Relaxed structures: CdIn2O4

In CdIn2O4, one In atom in 8 was replaced by Na, Cr or Ru. All runs used one cell of 28 atoms, in which the atoms and the lattice relaxed.

CdIn2O4 (I41/amd), relaxed in r2SCAN0:
{"group": "I4_1/amd", "origin": 2, "cell": {"a": 6.456, "c": 9.134}, "sites": [["Cd", "4b", 0, 0.25, 0.375], ["In", "8c", 0, 0, 0], ["O", "16h", 0, 0.0266, 0.7633]]}

Na substituting for In in CdIn2O4 (I41/amd), 1 in 8, spin-polarized, relaxed in r2SCAN:
{"group": "P2/m", "cell": {"a": 6.453, "b": 6.539, "c": 9.303, "beta": 90.11}, "sites": [["Cd", "2m", 0.2447, 0, 0.8758], ["Cd", "2n", 0.2535, 0.5, 0.6299], ["In", "1b", 0, 0.5, 0], ["In", "1e", 0.5, 0.5, 0], ["In", "1g", 0.5, 0, 0.5], ["In", "4o", 0.2511, 0.2482, 0.2482], ["Na", "1c", 0, 0, 0.5], ["O", "2m", 0.0359, 0, 0.2532], ["O", "2m", 0.4798, 0, 0.2634], ["O", "2n", 0.0255, 0.5, 0.2363], ["O", "2n", 0.4734, 0.5, 0.2311], ["O", "4o", 0.2496, 0.2765, 0.0125], ["O", "4o", 0.2753, 0.2402, 0.482]]}

Na substituting for In in CdIn2O4 (I41/amd), 1 in 8, spin-polarized, relaxed in PBEsol:
{"group": "P2/m", "cell": {"a": 6.482, "b": 6.513, "c": 9.216, "beta": 90.52}, "sites": [["Cd", "2m", 0.247, 0, 0.6229], ["Cd", "2n", 0.2576, 0.5, 0.8762], ["In", "1d", 0.5, 0, 0], ["In", "1f", 0, 0.5, 0.5], ["In", "1h", 0.5, 0.5, 0.5], ["In", "4o", 0.2474, 0.2486, 0.2486], ["Na", "1a", 0, 0, 0], ["O", "2m", 0.0327, 0, 0.254], ["O", "2m", 0.4775, 0, 0.2395], ["O", "2n", 0.0212, 0.5, 0.2621], ["O", "2n", 0.4725, 0.5, 0.2663], ["O", "4o", 0.2504, 0.2771, 0.4872], ["O", "4o", 0.2689, 0.235, 0.0164]]}

Na substituting for In in CdIn2O4 (I41/amd), 1 in 8, spin-polarized, relaxed in r2SCAN+rVV10:
{"group": "P2/m", "cell": {"a": 6.428, "b": 6.516, "c": 9.272, "beta": 90.07}, "sites": [["Cd", "2m", 0.245, 0, 0.8757], ["Cd", "2n", 0.2534, 0.5, 0.6296], ["In", "1b", 0, 0.5, 0], ["In", "1e", 0.5, 0.5, 0], ["In", "1g", 0.5, 0, 0.5], ["In", "4o", 0.2506, 0.2483, 0.2486], ["Na", "1c", 0, 0, 0.5], ["O", "2m", 0.0346, 0, 0.2539], ["O", "2m", 0.4798, 0, 0.2633], ["O", "2n", 0.025, 0.5, 0.2362], ["O", "2n", 0.4736, 0.5, 0.2314], ["O", "4o", 0.2496, 0.276, 0.0125], ["O", "4o", 0.2742, 0.24, 0.4823]]}

Na substituting for In in CdIn2O4 (I41/amd), 1 in 8, spin-polarized, relaxed in HSE06:
{"group": "P2/m", "cell": {"a": 6.435, "b": 6.537, "c": 9.365, "beta": 90.29}, "sites": [["Cd", "2m", 0.2412, 0, 0.8748], ["Cd", "2n", 0.2552, 0.5, 0.6366], ["In", "1b", 0, 0.5, 0], ["In", "1e", 0.5, 0.5, 0], ["In", "1g", 0.5, 0, 0.5], ["In", "4o", 0.2525, 0.2468, 0.2449], ["Na", "1c", 0, 0, 0.5], ["O", "2m", 0.0384, 0, 0.258], ["O", "2m", 0.4814, 0, 0.265], ["O", "2n", 0.0275, 0.5, 0.2366], ["O", "2n", 0.4718, 0.5, 0.2282], ["O", "4o", 0.2487, 0.2763, 0.012], ["O", "4o", 0.2877, 0.2482, 0.4819]]}

Na substituting for In in CdIn2O4 (I41/amd), 1 in 8, spin-polarized, relaxed in r2SCAN0:
{"group": "P2/m", "cell": {"a": 6.384, "b": 6.489, "c": 9.319, "beta": 90.32}, "sites": [["Cd", "2m", 0.2409, 0, 0.8748], ["Cd", "2n", 0.2546, 0.5, 0.6373], ["In", "1b", 0, 0.5, 0], ["In", "1e", 0.5, 0.5, 0], ["In", "1g", 0.5, 0, 0.5], ["In", "4o", 0.2528, 0.2467, 0.2448], ["Na", "1c", 0, 0, 0.5], ["O", "2m", 0.0383, 0, 0.2589], ["O", "2m", 0.482, 0, 0.2654], ["O", "2n", 0.0279, 0.5, 0.2362], ["O", "2n", 0.4721, 0.5, 0.2278], ["O", "4o", 0.2487, 0.2759, 0.0121], ["O", "4o", 0.2881, 0.2493, 0.4817]]}

Cr substituting for In in CdIn2O4 (I41/amd), 1 in 8, spin-polarized, relaxed in r2SCAN:
{"group": "P2/m", "cell": {"a": 6.432, "b": 6.48, "c": 9.122, "beta": 90.62}, "sites": [["Cd", "2m", 0.248, 0, 0.6291], ["Cd", "2n", 0.2504, 0.5, 0.8807], ["Cr", "1a", 0, 0, 0], ["In", "1d", 0.5, 0, 0], ["In", "1f", 0, 0.5, 0.5], ["In", "1h", 0.5, 0.5, 0.5], ["In", "4o", 0.2435, 0.2488, 0.2464], ["O", "2m", 0.0175, 0, 0.2215], ["O", "2m", 0.4696, 0, 0.2361], ["O", "2n", 0.0226, 0.5, 0.2627], ["O", "2n", 0.4709, 0.5, 0.2583], ["O", "4o", 0.2338, 0.2124, 0.0087], ["O", "4o", 0.2494, 0.2737, 0.4858]]}

Cr substituting for In in CdIn2O4 (I41/amd), 1 in 8, spin-polarized, relaxed in PBEsol:
{"group": "P2/m", "cell": {"a": 6.425, "b": 6.472, "c": 9.108, "beta": 90.61}, "sites": [["Cd", "2m", 0.248, 0, 0.6295], ["Cd", "2n", 0.2497, 0.5, 0.8811], ["Cr", "1a", 0, 0, 0], ["In", "1d", 0.5, 0, 0], ["In", "1f", 0, 0.5, 0.5], ["In", "1h", 0.5, 0.5, 0.5], ["In", "4o", 0.2434, 0.2489, 0.2462], ["O", "2m", 0.0154, 0, 0.2189], ["O", "2m", 0.4699, 0, 0.2361], ["O", "2n", 0.0221, 0.5, 0.2622], ["O", "2n", 0.4718, 0.5, 0.2571], ["O", "4o", 0.2308, 0.211, 0.0077], ["O", "4o", 0.2493, 0.2726, 0.4861]]}

Cr substituting for In in CdIn2O4 (I41/amd), 1 in 8, spin-polarized, relaxed in r2SCAN+rVV10:
{"group": "P2/m", "cell": {"a": 6.411, "b": 6.461, "c": 9.093, "beta": 90.65}, "sites": [["Cd", "2m", 0.2478, 0, 0.629], ["Cd", "2n", 0.2509, 0.5, 0.881], ["Cr", "1a", 0, 0, 0], ["In", "1d", 0.5, 0, 0], ["In", "1f", 0, 0.5, 0.5], ["In", "1h", 0.5, 0.5, 0.5], ["In", "4o", 0.2434, 0.2488, 0.2464], ["O", "2m", 0.0171, 0, 0.2215], ["O", "2m", 0.4698, 0, 0.2363], ["O", "2n", 0.0221, 0.5, 0.2626], ["O", "2n", 0.4711, 0.5, 0.2581], ["O", "4o", 0.2337, 0.2125, 0.0085], ["O", "4o", 0.2494, 0.2734, 0.4859]]}

Cr substituting for In in CdIn2O4 (I41/amd), 1 in 8, spin-polarized, relaxed in HSE06:
{"group": "P2/m", "cell": {"a": 6.425, "b": 6.47, "c": 9.114, "beta": 90.58}, "sites": [["Cd", "2m", 0.2484, 0, 0.6291], ["Cd", "2n", 0.2498, 0.5, 0.8802], ["Cr", "1a", 0, 0, 0], ["In", "1d", 0.5, 0, 0], ["In", "1f", 0, 0.5, 0.5], ["In", "1h", 0.5, 0.5, 0.5], ["In", "4o", 0.2438, 0.2488, 0.2464], ["O", "2m", 0.018, 0, 0.2216], ["O", "2m", 0.4695, 0, 0.2358], ["O", "2n", 0.0233, 0.5, 0.263], ["O", "2n", 0.4708, 0.5, 0.2585], ["O", "4o", 0.2341, 0.2125, 0.009], ["O", "4o", 0.2493, 0.274, 0.4857]]}

Cr substituting for In in CdIn2O4 (I41/amd), 1 in 8, spin-polarized, relaxed in r2SCAN0:
{"group": "P2/m", "cell": {"a": 6.385, "b": 6.432, "c": 9.059, "beta": 90.6}, "sites": [["Cd", "2m", 0.2484, 0, 0.6289], ["Cd", "2n", 0.2503, 0.5, 0.8803], ["Cr", "1a", 0, 0, 0], ["In", "1d", 0.5, 0, 0], ["In", "1f", 0, 0.5, 0.5], ["In", "1h", 0.5, 0.5, 0.5], ["In", "4o", 0.2437, 0.2488, 0.2465], ["O", "2m", 0.0181, 0, 0.2221], ["O", "2m", 0.4694, 0, 0.2358], ["O", "2n", 0.0231, 0.5, 0.263], ["O", "2n", 0.4706, 0.5, 0.2587], ["O", "4o", 0.2347, 0.2128, 0.0091], ["O", "4o", 0.2494, 0.2741, 0.4857]]}

Ru substituting for In in CdIn2O4 (I41/amd), 1 in 8, spin-polarized, relaxed in r2SCAN:
{"group": "P2/m", "cell": {"a": 6.463, "b": 6.488, "c": 9.168, "beta": 90.19}, "sites": [["Cd", "2m", 0.249, 0, 0.6283], ["Cd", "2n", 0.2466, 0.5, 0.8772], ["In", "1d", 0.5, 0, 0], ["In", "1f", 0, 0.5, 0.5], ["In", "1h", 0.5, 0.5, 0.5], ["In", "4o", 0.2469, 0.2492, 0.2485], ["O", "2m", 0.0229, 0, 0.2273], ["O", "2m", 0.4726, 0, 0.235], ["O", "2n", 0.0253, 0.5, 0.2635], ["O", "2n", 0.4729, 0.5, 0.2594], ["O", "4o", 0.2369, 0.2157, 0.0105], ["O", "4o", 0.2499, 0.2745, 0.4866], ["Ru", "1a", 0, 0, 0]]}

Ru substituting for In in CdIn2O4 (I41/amd), 1 in 8, spin-polarized, relaxed in PBEsol:
{"group": "P2/m", "cell": {"a": 6.456, "b": 6.477, "c": 9.159, "beta": 90.17}, "sites": [["Cd", "2m", 0.2491, 0, 0.629], ["Cd", "2n", 0.2457, 0.5, 0.8777], ["In", "1d", 0.5, 0, 0], ["In", "1f", 0, 0.5, 0.5], ["In", "1h", 0.5, 0.5, 0.5], ["In", "4o", 0.2469, 0.2493, 0.2485], ["O", "2m", 0.02, 0, 0.2237], ["O", "2m", 0.4726, 0, 0.2355], ["O", "2n", 0.0248, 0.5, 0.2632], ["O", "2n", 0.4741, 0.5, 0.2584], ["O", "4o", 0.2334, 0.2139, 0.0094], ["O", "4o", 0.2497, 0.2733, 0.4869], ["Ru", "1a", 0, 0, 0]]}

Ru substituting for In in CdIn2O4 (I41/amd), 1 in 8, spin-polarized, relaxed in r2SCAN+rVV10:
{"group": "P2/m", "cell": {"a": 6.443, "b": 6.468, "c": 9.139, "beta": 90.21}, "sites": [["Cd", "2m", 0.249, 0, 0.6282], ["Cd", "2n", 0.247, 0.5, 0.8773], ["In", "1d", 0.5, 0, 0], ["In", "1f", 0, 0.5, 0.5], ["In", "1h", 0.5, 0.5, 0.5], ["In", "4o", 0.2468, 0.2492, 0.2485], ["O", "2m", 0.0227, 0, 0.2275], ["O", "2m", 0.4728, 0, 0.2351], ["O", "2n", 0.025, 0.5, 0.2634], ["O", "2n", 0.4731, 0.5, 0.2592], ["O", "4o", 0.2369, 0.216, 0.0103], ["O", "4o", 0.2499, 0.2742, 0.4867], ["Ru", "1a", 0, 0, 0]]}
